Monoclinic FeNb2S6 from first principles

The starting structure is a calculated one from the Alexandria database (agm002237602).

How was it computed?
We optimised the atoms and lattice with plane-wave r2SCAN+rVV10 in our DFT code, keeping the symmetry. We then ran the hybrid HSE06 (our DFT code) on the result.

Computing times, on virtual CPUs of a shared AMD EPYC server
Method | k-points | One run
r2SCAN+rVV10 (our DFT code) | 10×10×10 | 2.9 min on 6 CPUs
r2SCAN+rVV10 (VASP) | 10×10×10 | not given
r2SCAN (our DFT code) | 10×10×10 | 86 s on 4 CPUs
HSE06 (our DFT code) | 10×10×10 | 2.7 min on 16 CPUs
PBEsol+DMFT (w2dynamics) | 12×12×12 | not given
One run is the wall time to compute the 9-atom cell from scratch, at fixed geometry with those k-points, plus any analysis of its bands, orbitals and charges, which differs between methods. DMFT's k-points and times are for primitive cells, which can have fewer atoms, and one run covers its bands and all the iterations of its loop.

r2SCAN+rVV10 tends to overstate a metal's moments. The formation energy's elemental references include the S8 molecule. HSE06 tends to make a metal's bands too wide and its moments too large, so a GGA is often nearer to measurement. The density of states is a broadened average over interpolated bands, and can be 20% or more from the value at the Fermi level itself. Bulk FeNb2S6 was computed with parallel spins. At its relaxed geometry under rVV10, the lower of two antiparallel starts ends within 15 meV per magnetic atom, so the true order is left open. The k-mesh alone can make changes of about 3% in the density of states, so its trend here is hardly resolved.

Where are the atoms?
data_FeNb2S6
_symmetry_space_group_name_H-M 'C2/m'
_symmetry_Int_Tables_number 12
_cell_length_a 12.056
_cell_length_b 3.296
_cell_length_c 9.885
_cell_angle_alpha 90
_cell_angle_beta 118.23
_cell_angle_gamma 90
loop_
_atom_site_label
_atom_site_fract_x
_atom_site_fract_y
_atom_site_fract_z
S1 0.0041 0 0.2299
S2 0.2108 0 0.1211
S3 0.3368 0 0.4583
Fe1 0 0 0
Nb1 0.6768 0 0.2867

What is known of its stability?
At 0 K, rVV10 in our DFT code finds it unstable, with imaginary vibration at the zone centre (down to 42i cm⁻¹).

What does the calculation predict?
Formation energy (eV/atom): r2SCAN+rVV10 gives −1.012
Spin moment per atom (μB): r2SCAN+rVV10 gives 0.27, HSE06 gives 0.26
Volume per atom (Å³): r2SCAN+rVV10 gives 19.23
Density of states at E_F (states/eV per atom): r2SCAN+rVV10 gives 0.19, HSE06 gives 0.12

It has no band gap in r2SCAN+rVV10, and the states at the Fermi level are mainly Fe d, Nb d and S p. It has none in HSE06 either. SOGGA in the program VASP disagrees on the density of states at E_F, giving 0.38 states/eV per atom. Dynamical mean-field theory (PBEsol+DMFT in w2dynamics; U = 6.6 eV and J = 0.82 eV on Fe d; U = 3 eV and J = 0.48 eV on Nb d; a static U of 3 eV on S p) describes the paramagnet at 600 K. Such results depend on U and J, and some true Mott insulators stay metals. The paramagnet is a bad metal, in which d electrons of Fe scatter too strongly to form quasiparticles, so it has no mass enhancement. It has unscreened d moments of up to 2.1 μB.